Crystal record: Cs4Na2PAs (P-6m2)

This crystal was built from K4Na2PSb (P-6m2) by replacing Sb by As, then replacing K by Cs.

Our DFT code relaxed the cell in r2SCAN, with our DFT code's soft PAW datasets, plane waves to 500 eV, Gaussian smearing of 0.02 eV. A copy was also relaxed with the hybrid HSE06 (our DFT code), PBEsol (our DFT code) and the machine-learned potential PET-MAD-S 1.6.

Computing times, on virtual CPUs of a shared Intel Xeon server
Method | k-points | One run
r2SCAN (our DFT code) | 6×6×3 | 2.6 min on 1 CPU
r2SCAN (GPAW) | 6×6×3 | not given
PBEsol (our DFT code) | 6×6×3 | 2.5 min on 1 CPU
r2SCAN+SOC (our DFT code) | 6×6×3 | 1.8 min on 2 CPUs
HSE06 (our DFT code) | 6×6×3 | 1.7 min on 4 CPUs
r2SCANh (VASP) | 3×3×2 | not given
PET-MAD-S 1.6 | n/a | under 1 s on 1 CPU
One run is the wall time to compute the 8-atom cell from scratch, at fixed geometry with those k-points, plus any analysis of its bands, orbitals and charges, which differs between methods. Semilocal runs correct the energies, forces and stresses of r2SCANh (VASP) for a coarse k-mesh, and a single run's time leaves them out.

The formation energy's elemental references include orthorhombic P.

Hexagonal, P-6m2 (No. 187), with a = 5.360 Å, c = 12.828 Å
Na 1c (1/3, 2/3, 0), 1d (1/3, 2/3, 1/2)
P 1b (0, 0, 1/2)
Cs 2i (2/3, 1/3, 0.3477), 2g (0, 0, 0.1571)
As 1e (2/3, 1/3, 0)

At 0 K, r2SCAN finds no imaginary vibration at the zone centre.

Property | Method and value
Band gap (eV) | r2SCAN gives 0.70, HSE06 gives 0.71, PBEsol gives 0.43
Formation energy (eV/atom) | r2SCAN gives −0.414, HSE06 gives −0.306, PBEsol gives −0.304, PET-MAD-S 1.6 gives −0.408
Volume per atom (Å³) | r2SCAN gives 39.89, HSE06 gives 42.52, PBEsol gives 37.89, PET-MAD-S 1.6 gives 39.73
Bulk modulus (GPa) | PBEsol gives 11, PET-MAD-S 1.6 gives 12
Harmonic-mean electron mass (m_e) | r2SCAN gives 0.193, PBEsol gives 0.156
Harmonic-mean hole mass (m_e) | r2SCAN gives 2.66, PBEsol gives 2.35

In r2SCAN the gap is indirect; the valence edge is mainly P p. The hybrid r2SCANh in the program VASP disagrees on the band gap, giving 1.09 eV. MS1 in the program VASP has no result, as its relaxation didn't settle in 14 steps.